Relaxed structures: NbN

The outermost plane of Nb on both faces of a (10-10) film of NbN was replaced by Zr, Hf or Ta. The film has 12 atoms in its cell. They relaxed, at the in-plane lattice that an earlier step gave it.

A (10-10) film of NbN, about 8 Å thick, with Zr for the outermost Nb, relaxed in PBE (GPAW):
12
Lattice="2.9822 0 0 0 5.5662 0 0 0 19.4512" pbc="T T F"
Zr 0 1.392 6.404
N 1.491 2.795 7.14
N 1.491 5.554 7.14
Nb 0 4.175 7.928
Nb 1.491 1.392 8.949
N 0 0 9.726
N 0 2.783 9.726
Nb 1.491 4.175 10.503
Nb 0 1.392 11.523
N 1.491 0.012 12.312
N 1.491 2.771 12.312
Zr 0 4.175 13.047
